Computed properties of Ga2Sn4BiAs (I-4)

Ga2Sn4BiAs was modelled from GaSn2Bi (I-42d) by replacing 50% of the Bi by As in an ordered pattern.

How was it computed?
The DFT code relaxed the cell in r2SCAN, with the DFT code's soft PAW datasets, plane waves to 500 eV, Gaussian smearing of 0.1 eV. A copy was also relaxed with PBEsol and the machine-learned potential SevenNet-l3i5.

Computing times, on virtual CPUs of a shared AMD EPYC server
Method | k-points | One run
r2SCAN | 9×9×9 | 4.9 min on 1 CPU
PBEsol | 9×9×9 | 3.9 min on 1 CPU
r2SCAN+SOC | 9×9×9 | 3.4 min on 4 CPUs
HSE06 | 7×7×7 | 67 s on 12 CPUs
SevenNet-l3i5 | n/a | under 1 s on 1 CPU
One run is the wall time to compute the 8-atom cell from scratch, at fixed geometry with those k-points, plus any analysis of its bands, orbitals and charges, which differs between methods.

The density of states is a broadened average over interpolated bands, and can be 20% or more from the value at the Fermi level itself.

Where are the atoms?
The crystal is tetragonal (I-4). Its primitive cell in POSCAR format:
Ga2Sn4BiAs
1.0
-3.1499 3.1499 6.3403
3.1499 -3.1499 6.3403
3.1499 3.1499 -6.3403
Ga Sn As Bi
2 4 1 1
Direct
0.75 0.25 0.5
0 0 0
0.6425 0.636 0.5405
0.364 0.9045 0.0064
0.0955 0.102 0.4595
0.898 0.3575 0.9936
0.25 0.75 0.5
0.5 0.5 0

What is known of its stability?
At 0 K, PBEsol finds no imaginary vibration at the zone centre. Its r2SCAN energy of mixing from GaSn2Bi and GaSn2As in the I-42d structure is +14 meV/atom.

What does the calculation predict?
Formation energy (eV/atom): r2SCAN gives −0.006, PBEsol gives 0.033, SevenNet-l3i5 gives 0.075
Volume per atom (Å³): r2SCAN gives 31.45, PBEsol gives 31.11, SevenNet-l3i5 gives 32.43
Bulk modulus (GPa): r2SCAN gives 46, PBEsol gives 44, SevenNet-l3i5 gives 31
Density of states within 0.4 eV of E_F (states/eV per atom): r2SCAN gives 0.09, PBEsol gives 0.15
Shear modulus (GPa): r2SCAN gives 25, PBEsol gives 21, SevenNet-l3i5 gives 6

It has no band gap in r2SCAN. It has none in HSE06 either.